Computed properties of CdMn3Se2Te2 (R3m)

This crystal was built from CdZn3Se2Te2 (R3m; itself made from ZnTe by substitution) by replacing Zn by Mn.

We optimised the atoms and lattice with plane-wave HSE06 in our DFT code, keeping the symmetry. For comparison we relaxed it with r2SCAN (our DFT code) and the machine-learned potential MACE-MPA-0.

Computing times, on virtual CPUs of a shared AMD EPYC server
Method | k-points | One run
HSE06 (our DFT code) | 5×5×5 | 88 s on 8 CPUs
HSE06 (VASP) | 4×4×4 | not given
r2SCAN (our DFT code) | 10×10×10 | 5.1 min on 2 CPUs
TASK (VASP) | 10×10×10 | not given
r2SCAN+rVV10 (our DFT code) | 10×10×10 | 2.1 min on 4 CPUs
MACE-MPA-0 | n/a | under 1 s on 1 CPU
PBEsol+DMFT (w2dynamics) | 10×10×10 | not given
One run is the wall time to compute the 8-atom cell from scratch, at fixed geometry with those k-points, plus any analysis of its bands, orbitals and charges, which differs between methods. Semilocal runs correct the energies, forces and stresses of HSE06 (our DFT code) and HSE06 (VASP) for a coarse k-mesh, and a single run's time leaves them out. DMFT's k-points and times are for primitive cells, which can have fewer atoms, and one run covers its bands and all the iterations of its loop.

Spin-orbit coupling is left out of the properties listed below, though the crystal holds Te. The formation energy's elemental references include antiferromagnetic fcc Mn. Bulk CdMn3Se2Te2 was computed with parallel spins. At its relaxed geometry under PBEsol, the lower of two antiparallel starts ends about 195 meV per magnetic atom lower, so the moment, gap and stability given are not the ground state's.

Method | Band gap (eV) | Formation energy (eV/atom) | Spin moment per atom (μB) | Volume per atom (Å³)
HSE06 | 0.92 | −0.800 | 1.88 | 30.18
r2SCAN | 0.34 | −0.689 | 1.88 | 29.70
MACE-MPA-0 | n/a | −0.341 | n/a | 30.49

In HSE06 the valence edge is mainly Te p and Mn d; the conduction edge is mainly Cd s and Se s. Local-orbital LDA in the program SIESTA disagrees on the band gap, giving 0.00 eV. AM05 in the program VASP disagrees on the band gap, giving 0.00 eV. Dynamical mean-field theory (PBEsol+DMFT in w2dynamics; U = 6 eV and J = 0.76 eV on Mn d; a static U of 3 eV on Se p and 2 eV on Te p) describes the paramagnet at 600 K. Such results depend on U and J, and a gap is typically 0.6 eV off. The paramagnet is an insulator, whose gap is set by a wide band with few states. It has a gap of about 1.0 eV and unscreened d moments of up to 4.8 μB.

At 0 K, MACE-MPA-0 finds no imaginary vibration in a supercell of 32 atoms.

data_CdMn3Se2Te2
_symmetry_space_group_name_H-M 'R3m'
_symmetry_Int_Tables_number 160
_cell_length_a 4.404
_cell_length_b 4.404
_cell_length_c 43.125
_cell_angle_alpha 90
_cell_angle_beta 90
_cell_angle_gamma 120
loop_
_atom_site_label
_atom_site_fract_x
_atom_site_fract_y
_atom_site_fract_z
Mn1 0 0 0.1262
Mn2 0 0 0.8691
Mn3 0 0 0.624
Se1 0 0 0.0668
Se2 0 0 0.8095
Cd1 0 0 0.3801
Te1 0 0 0.5599
Te2 0 0 0.3144